Computed properties of LiAuGe2 (P-3m1)

LiAuGe2 was derived from LiAuSn2 (P-3m1; itself made from AuSn by substitution) by replacing Sn by Ge.

The geometry is from LDA (VASP, 520 eV cutoff) under symmetry constraints. Values from the machine-learned potential PET-OMAD-S follow a separate relaxation.

Computing times, on virtual CPUs of a shared server
Method | k-points | One run
LDA (VASP) | 9×9×7 | 56 s on 1 CPU
PET-OMAD-S | n/a | under 1 s on 1 CPU
One run is the wall time to compute the 4-atom cell from scratch, at fixed geometry with those k-points, plus any analysis of its bands, orbitals and charges, which differs between methods.

The density of states is a broadened average over interpolated bands, and can be 20% or more from the value at the Fermi level itself. The Fermi velocity is from interpolated bands, which at times puts it 10 to 20% too low.

data_LiAuGe2
_symmetry_space_group_name_H-M 'P-3m1'
_symmetry_Int_Tables_number 164
_cell_length_a 4.016
_cell_length_b 4.016
_cell_length_c 5.183
_cell_angle_alpha 90
_cell_angle_beta 90
_cell_angle_gamma 120
loop_
_atom_site_label
_atom_site_fract_x
_atom_site_fract_y
_atom_site_fract_z
Li1 0 0 0
Ge1 0.6667 0.3333 0.284
Au1 0 0 0.5

At 0 K, PET-OMAD-S finds it unstable against strain.

Property | LDA | PET-OMAD-S
Formation energy (eV/atom) | −0.157 | −0.130
Volume per atom (Å³) | 18.10 | 19.28
Density of states at E_F (states/eV per atom) | 0.34 | n/a
Mean Fermi velocity (10⁵ m/s) | 9.2 | n/a

It has no band gap in LDA. Local-orbital BLYP in the program SIESTA disagrees on the volume per atom, giving 21.62 Å³.